Relaxed structures: Cd4ZnS3Se2

Biaxial strain was applied to Cd4ZnS3Se2 in the (0001) plane. Positive strain is tensile. Indices refer to the conventional cell of the ordered crystal (R3m). The atoms and the rest of the lattice relaxed, so that the only stress is the imposed one.

Cd4ZnS3Se2 (R3m), relaxed in r2SCAN (VASP):
{"group": "R3m", "cell": {"a": 4.15, "c": 51.421}, "sites": [["Cd", "3a", 0, 0, 0.3972], ["Cd", "3a", 0, 0, 0.5981], ["Cd", "3a", 0, 0, 0.8022], ["Cd", "3a", 0, 0, 0.9978], ["S", "3a", 0, 0, 0.3479], ["S", "3a", 0, 0, 0.5486], ["S", "3a", 0, 0, 0.9484], ["Se", "3a", 0, 0, 0.1557], ["Se", "3a", 0, 0, 0.7509], ["Zn", "3a", 0, 0, 0.2032]]}

Cd4ZnS3Se2 (R3m), +0.8% biaxial strain in the (0001) plane, relaxed in r2SCAN (VASP):
{"group": "R3m", "cell": {"a": 4.184, "c": 51.084}, "sites": [["Cd", "3a", 0, 0, 0.3974], ["Cd", "3a", 0, 0, 0.5984], ["Cd", "3a", 0, 0, 0.8024], ["Cd", "3a", 0, 0, 0.998], ["S", "3a", 0, 0, 0.3478], ["S", "3a", 0, 0, 0.5484], ["S", "3a", 0, 0, 0.9482], ["Se", "3a", 0, 0, 0.1554], ["Se", "3a", 0, 0, 0.7507], ["Zn", "3a", 0, 0, 0.2033]]}

Cd4ZnS3Se2 (R3m), +0.8% biaxial strain in the (0001) plane, relaxed in PBEsol (VASP):
{"group": "R3m", "cell": {"a": 4.152, "c": 50.651}, "sites": [["Cd", "3a", 0, 0, 0.3973], ["Cd", "3a", 0, 0, 0.5985], ["Cd", "3a", 0, 0, 0.8023], ["Cd", "3a", 0, 0, 0.998], ["S", "3a", 0, 0, 0.3477], ["S", "3a", 0, 0, 0.5485], ["S", "3a", 0, 0, 0.9482], ["Se", "3a", 0, 0, 0.1554], ["Se", "3a", 0, 0, 0.7506], ["Zn", "3a", 0, 0, 0.2035]]}

Cd4ZnS3Se2 (R3m), +1.6% biaxial strain in the (0001) plane, relaxed in r2SCAN (VASP):
{"group": "R3m", "cell": {"a": 4.217, "c": 50.751}, "sites": [["Cd", "3a", 0, 0, 0.3976], ["Cd", "3a", 0, 0, 0.5987], ["Cd", "3a", 0, 0, 0.8026], ["Cd", "3a", 0, 0, 0.9983], ["S", "3a", 0, 0, 0.3476], ["S", "3a", 0, 0, 0.5483], ["S", "3a", 0, 0, 0.9481], ["Se", "3a", 0, 0, 0.1551], ["Se", "3a", 0, 0, 0.7505], ["Zn", "3a", 0, 0, 0.2033]]}

Cd4ZnS3Se2 (R3m), +1.6% biaxial strain in the (0001) plane, relaxed in PBEsol (VASP):
{"group": "R3m", "cell": {"a": 4.185, "c": 50.316}, "sites": [["Cd", "3a", 0, 0, 0.3975], ["Cd", "3a", 0, 0, 0.5987], ["Cd", "3a", 0, 0, 0.8025], ["Cd", "3a", 0, 0, 0.9983], ["S", "3a", 0, 0, 0.3475], ["S", "3a", 0, 0, 0.5484], ["S", "3a", 0, 0, 0.9481], ["Se", "3a", 0, 0, 0.1551], ["Se", "3a", 0, 0, 0.7504], ["Zn", "3a", 0, 0, 0.2036]]}

Cd4ZnS3Se2 (R3m), +2.4% biaxial strain in the (0001) plane, relaxed in r2SCAN (VASP):
{"group": "R3m", "cell": {"a": 4.25, "c": 50.423}, "sites": [["Cd", "3a", 0, 0, 0.0015], ["Cd", "3a", 0, 0, 0.1972], ["Cd", "3a", 0, 0, 0.4011], ["Cd", "3a", 0, 0, 0.6022], ["S", "3a", 0, 0, 0.0521], ["S", "3a", 0, 0, 0.4518], ["S", "3a", 0, 0, 0.6526], ["Se", "3a", 0, 0, 0.2498], ["Se", "3a", 0, 0, 0.8451], ["Zn", "3a", 0, 0, 0.7966]]}

Cd4ZnS3Se2 (R3m), +2.4% biaxial strain in the (0001) plane, relaxed in PBEsol (VASP):
{"group": "R3m", "cell": {"a": 4.218, "c": 49.986}, "sites": [["Cd", "3a", 0, 0, 0.3977], ["Cd", "3a", 0, 0, 0.599], ["Cd", "3a", 0, 0, 0.8027], ["Cd", "3a", 0, 0, 0.9985], ["S", "3a", 0, 0, 0.3473], ["S", "3a", 0, 0, 0.5482], ["S", "3a", 0, 0, 0.9479], ["Se", "3a", 0, 0, 0.1549], ["Se", "3a", 0, 0, 0.7502], ["Zn", "3a", 0, 0, 0.2036]]}

Cd4ZnS3Se2 (R3m), +2.4% biaxial strain in the (0001) plane, other dimensions held, relaxed in r2SCAN (VASP):
{"group": "R3m", "cell": {"a": 4.25, "c": 51.419}, "sites": [["Cd", "3a", 0, 0, 0.0018], ["Cd", "3a", 0, 0, 0.1975], ["Cd", "3a", 0, 0, 0.4014], ["Cd", "3a", 0, 0, 0.6024], ["S", "3a", 0, 0, 0.0518], ["S", "3a", 0, 0, 0.4515], ["S", "3a", 0, 0, 0.6523], ["Se", "3a", 0, 0, 0.2495], ["Se", "3a", 0, 0, 0.8449], ["Zn", "3a", 0, 0, 0.7969]]}

Cd4ZnS3Se2 (R3m), +2.4% biaxial strain in the (0001) plane, other dimensions held, relaxed in PBEsol (VASP):
{"group": "R3m", "cell": {"a": 4.218, "c": 50.994}, "sites": [["Cd", "3a", 0, 0, 0.3975], ["Cd", "3a", 0, 0, 0.5987], ["Cd", "3a", 0, 0, 0.8024], ["Cd", "3a", 0, 0, 0.9982], ["S", "3a", 0, 0, 0.3477], ["S", "3a", 0, 0, 0.5485], ["S", "3a", 0, 0, 0.9482], ["Se", "3a", 0, 0, 0.155], ["Se", "3a", 0, 0, 0.7504], ["Zn", "3a", 0, 0, 0.2032]]}
